Crystal record: VSbO3 (Cc)

The starting structure is that of BiFeO3 (R3c), with Fe replaced by V, and Bi replaced by Sb.

Method
VASP relaxed the atoms and the lattice in PBE+U, with PBE PAW potentials (O, V_pv, Sb), a 520 eV cutoff, Gaussian smearing of 0.05 eV, U = 3.25 eV on V d and 5×5×5 k-points along the computed cell's own vectors. r2SCAN was run once at that geometry, with no U, from the same starting spins. The spins are collinear and spin–orbit coupling is left out, so no moment has an orbital part. An atom's moment is the part within a sphere round it, so the atoms' moments needn't add up to the cell's. In a test, such moments on V to Ni lay typically 0.2 to 0.4 μB from measured ordered moments. In a test, a search of spin orders like the one below ended with antiparallel spins for three in four known antiferromagnets, and with parallel ones for seven in eight ferromagnets.

Computing times, on virtual CPUs of a shared server
Method | k-points | Work | Runs | Total CPU time
PBE+U (VASP) | 5×5×5 | 1 cell of 10 atoms, relaxed | 21 | 3.7 h
r2SCAN (VASP) | 5×5×5 | 1 cell of 10 atoms, fixed geometry | 1 | 64 min
A total includes any relaxation, mostly from another method's geometry, and further runs for band edges, spin states, other properties or references, whose cells and meshes can differ.

The PBE+U formation energy is against the pure elements, each relaxed by the same method but with no U on V. It includes the fitted corrections of Wang et al. (2021) that the Materials Project uses: −0.687 eV for each O and −1.700 eV for each V. In a test on known compounds, such values lay typically 0.05 eV per atom from measured enthalpies, and over 0.18 in one case of ten. It doesn't show whether the crystal is stable against other compounds.

Structure
The crystal is monoclinic, Cc (No. 9), with a = 9.876 Å, b = 5.716 Å, c = 5.877 Å, β = 124.0°. These and the sites are of the conventional cell, and the computed one has 10 atoms.

Element | Site | Position | Spin moment in PBE+U (μB) | Spin moment in r2SCAN (μB)
O | 4a | 0.0617, 0.0181, 0.1542 | −0.01 | −0.03
O | 4a | 0.0631, 0.4817, 0.1658 | −0.02 | −0.03
O | 4a | 0.2944, 0.2469, 0.1602 | −0.01 | −0.03
V | 4a | 0.0377, 0.7461, 0.3555 | 1.90 | 1.90
Sb | 4a | 0.2335, 0.2449, 0.4439 | 0.02 | 0.02

Results
Net spin moment of the 10-atom cell: PBE+U gives 4.00 μB, r2SCAN gives 4.00 μB
Formation energy: PBE+U gives −2.062 eV/atom
Volume: PBE+U gives 13.76 Å³ per atom

In PBE+U the state given has parallel spins, and a gap at the computed k-points. Its spins started with sizes of 3 μB on V. The crystal was first relaxed from a start with parallel spins, and two other patterns of signs were then tried at that geometry. The first state was taken further. The nearest other had antiparallel spins that cancel, and lay 58 meV per atom of V above it. An order that wasn't tried may lie lower. While the symmetry was kept, the lowest of these states had partly filled d levels and no gap. So it was relaxed again with no symmetry, which lets the d orbitals fill otherwise. That lowered it by 70 meV per atom, and gave the structure and values here. The orders weren't compared again. Any distortions of under 0.02 Å were then averaged out. The crystal started in the space group R3c and ended in Cc. That change may belong to this one state at 0 K, and need not be seen in a sample.